Relaxed structures: CuBrCl

In a sheet of CuBrCl, every Cu atom was replaced by Fe or Co. Each began in the structure of CuBrCl, and the atoms and the in-plane lattice relaxed within its symmetry.

A sheet of CuBrCl, spin-polarized, relaxed in PBEsol (our DFT code):
6
Lattice="-5.0198 3.5218 0 -1.6774 -3.5275 0 0 0 15.8459" pbc="T T F"
Br -5.019 0.832 6.416
Cl -1.68 0.756 6.632
Cu -3.349 -0.003 7.923
Cu 0 0 7.923
Cl -5.018 -0.761 9.214
Br -1.678 -0.837 9.43

A sheet of CuBrCl, spin-polarized, relaxed in r2SCAN (VASP):
6
Lattice="-5.0866 3.5443 0 -1.7081 -3.5619 0 0 0 15.8459" pbc="T T F"
Br -5.095 0.818 6.395
Cl -1.703 0.764 6.626
Cu -3.397 -0.009 7.923
Cu 0 0 7.923
Cl -5.092 -0.782 9.22
Br -1.699 -0.835 9.451

A sheet of CuBrCl, spin-polarized, relaxed in PBE (SIESTA) (doubtful):
6
Lattice="-5.1105 3.6326 0 -1.7065 -3.6366 0 0 0 15.8459" pbc="T T F"
Br -5.111 0.876 6.365
Cl -1.709 0.793 6.589
Cu -3.408 -0.002 7.923
Cu 0 0 7.923
Cl -5.107 -0.797 9.257
Br -1.706 -0.88 9.481

A sheet of FeBrCl, spin-polarized, relaxed in PBEsol (our DFT code):
6
Lattice="-5.2756 3.0483 0 -1.7678 -3.0596 0 0 0 16.0778" pbc="T T F"
Br -5.288 1.015 6.482
Cl -1.753 1.013 6.705
Fe -3.522 -0.006 8.039
Fe 0 0 8.039
Cl -3.523 2.035 9.373
Br -1.756 -1.026 9.596

A sheet of FeBrCl, spin-polarized, relaxed in PBE (SIESTA):
6
Lattice="-5.4316 3.1353 0 -1.823 -3.1518 0 0 0 16.0778" pbc="T T F"
Br -5.446 1.041 6.459
Cl -3.625 -2.111 6.691
Fe -3.627 -0.008 8.039
Fe 0 0 8.039
Cl -3.629 2.094 9.387
Br -1.808 -1.057 9.618

A sheet of CoBrCl, spin-polarized, relaxed in PBEsol (our DFT code):
6
Lattice="-5.2517 3.0334 0 -1.7651 -3.0562 0 0 0 16.0325" pbc="T T F"
Br -5.268 1.005 6.521
Cl -1.746 1.009 6.75
Co -3.508 -0.011 8.016
Co 0 0 8.016
Cl -3.505 2.025 9.283
Br -1.748 -1.028 9.512

A sheet of CoBrCl, spin-polarized, relaxed in r2SCAN (VASP):
6
Lattice="-5.4444 3.1445 0 -1.8225 -3.1554 0 0 0 16.0325" pbc="T T F"
Br -5.455 1.046 6.528
Cl -1.808 1.044 6.755
Co -3.633 -0.005 8.016
Co 0 0 8.016
Cl -3.637 2.101 9.277
Br -1.812 -1.057 9.505

A sheet of CoBrCl, spin-polarized, relaxed in PBE (SIESTA):
6
Lattice="-5.4253 3.1366 0 -1.8189 -3.1525 0 0 0 16.0325" pbc="T T F"
Br -5.439 1.043 6.494
Cl -1.802 1.042 6.733
Co -3.622 -0.008 8.016
Co 0 0 8.016
Cl -3.624 2.095 9.3
Br -1.805 -1.059 9.538

A sheet of FeBrCl, held on the lattice of CuBrCl, spin-polarized, relaxed in PBEsol (our DFT code):
6
Lattice="-5.0208 3.5222 0 -1.6777 -3.5279 0 0 0 15.8459" pbc="T T F"
Br -5.023 1.209 6.437
Cl -1.678 1.111 6.646
Fe -3.349 -0.003 7.923
Fe 0 0 7.923
Cl -5.021 -1.117 9.199
Br -1.675 -1.215 9.409

A sheet of FeBrCl, held on the lattice of CuBrCl, spin-polarized, relaxed in PBE (SIESTA):
6
Lattice="-5.112 3.6314 0 -1.7051 -3.6329 0 0 0 15.8459" pbc="T T F"
Br -5.112 1.225 6.4
Cl -1.71 1.103 6.614
Fe -3.409 -0.001 7.923
Fe 0 0 7.923
Cl -5.107 -1.104 9.232
Br -1.705 -1.226 9.445
